Magnetic moments of RbCoZn3F9 (P1)

The starting structure is that of RbBe3ZnF9 (P-6c2), with Zn replaced by Co, and Be replaced by Zn.

Method
VASP relaxed the atoms and the lattice in PBE+U, with PBE PAW potentials (F, Co, Zn, Rb_sv), a 520 eV cutoff, Gaussian smearing of 0.05 eV, U = 3.32 eV on Co d and 4×4×2 k-points along the computed cell's own vectors. r2SCAN was run once at that geometry, with no U, from the same starting spins. The spins are collinear and spin–orbit coupling is left out, so no moment has an orbital part. An atom's moment is the part within a sphere round it, so the atoms' moments needn't add up to the cell's. In a test, such moments on V to Ni lay typically 0.2 to 0.4 μB from measured ordered moments. In a test, a search of spin orders like the one below ended with antiparallel spins for three in four known antiferromagnets, and with parallel ones for seven in eight ferromagnets.

Computing times, on virtual CPUs of a shared Intel Xeon server
Method | k-points | Work | Runs | Total CPU time
PBE+U (VASP) | 4×4×2 | 1 cell of 28 atoms, relaxed | 10 | 20 h
r2SCAN (VASP) | 4×4×2 | 1 cell of 28 atoms, fixed geometry | 1 | 33 h
A total includes any relaxation, mostly from another method's geometry, and further runs for band edges, spin states, other properties or references, whose cells and meshes can differ.

The relaxed crystal lies within 0.1 Å of the higher symmetry Cc. In a test of crystals so near a higher symmetry, about one in twenty had stopped over 1 meV per atom short of its minimum. The PBE+U formation energy is against the pure elements, each relaxed by the same method but with no U on Co. It includes the fitted corrections of Wang et al. (2021) that the Materials Project uses: −0.462 eV for each F and −1.638 eV for each Co. In a test on known compounds, such values lay typically 0.05 eV per atom from measured enthalpies, and over 0.18 in one case of ten. It doesn't show whether the crystal is stable against other compounds.

Results
Property | Method and value
Net spin moment of the 28-atom cell | PBE+U gives 6.00 μB, r2SCAN gives 6.00 μB
Formation energy | PBE+U gives −2.585 eV/atom
Volume | PBE+U gives 18.72 Å³ per atom

In PBE+U the state given has parallel spins, and a gap at the computed k-points. Its spins started with sizes of 4 μB on Co. The crystal was first relaxed from a start with parallel spins, and one other pattern of signs was then tried at that geometry. The first state was taken further. The other had antiparallel spins that cancel, and lay 3 meV per atom of Co above it. So small a difference leaves the true order open. While the symmetry was kept, the lowest of these states had partly filled d levels and no gap. So it was relaxed again with no symmetry, which lets the d orbitals fill otherwise. That lowered it by 66 meV per atom, and gave the structure and values here. The orders weren't compared again. Any distortions of under 0.02 Å were then averaged out. The crystal started in the space group P-6c2 and ended in P1. That change may belong to this one state at 0 K, and need not be seen in a sample.

Structure
The crystal is triclinic (P1). Its 28-atom cell in POSCAR format:
RbCoZn3F9
1.0
7.3319 -0.0001 0.001
-3.666 6.3241 0.0226
0.0016 0.0411 11.3073
F Co Zn Rb
18 2 6 2
Direct
0.4231 0.3064 0.6046
0.8774 0.573 0.6061
0.6986 0.1239 0.6062
0.6914 0.5763 0.3944
0.6088 0.8666 0.2457
0.2549 0.3876 0.2521
0.1317 0.7425 0.2507
0.1326 0.3875 0.7518
0.2577 0.8666 0.7461
0.6111 0.7425 0.7499
0.6978 0.5731 0.1072
0.8708 0.2991 0.3908
0.4233 0.1194 0.3938
0.4267 0.1245 0.1071
0.8857 0.3076 0.103
0.427 0.3012 0.8928
0.8833 0.5764 0.8936
0.6949 0.12 0.893
0.6641 0.3336 0.4994
0.6696 0.3339 0.9994
0.5565 0.5739 0.249
0.559 0.9825 0.7496
0.0173 0.5738 0.7487
0.4243 0.4402 0.7496
0.4238 0.9827 0.2505
0.0157 0.4402 0.2487
0.9988 0.0007 0.4992
0.0021 0.0008 0.9994

Spin moments in μB, in the same order of atoms:
PBE+U: 0.02 0.02 0.02 0.02 0.00 0.00 0.00 0.00 0.00 0.00 0.02 0.02 0.02 0.02 0.02 0.02 0.02 0.02 2.80 2.80 0.00 0.00 0.00 0.00 0.00 0.00 0.00 0.00
r2SCAN: 0.03 0.03 0.03 0.03 0.00 0.00 0.00 0.00 0.00 0.00 0.03 0.03 0.03 0.03 0.03 0.03 0.03 0.03 2.77 2.77 0.00 0.00 0.00 0.00 0.00 0.00 0.00 0.00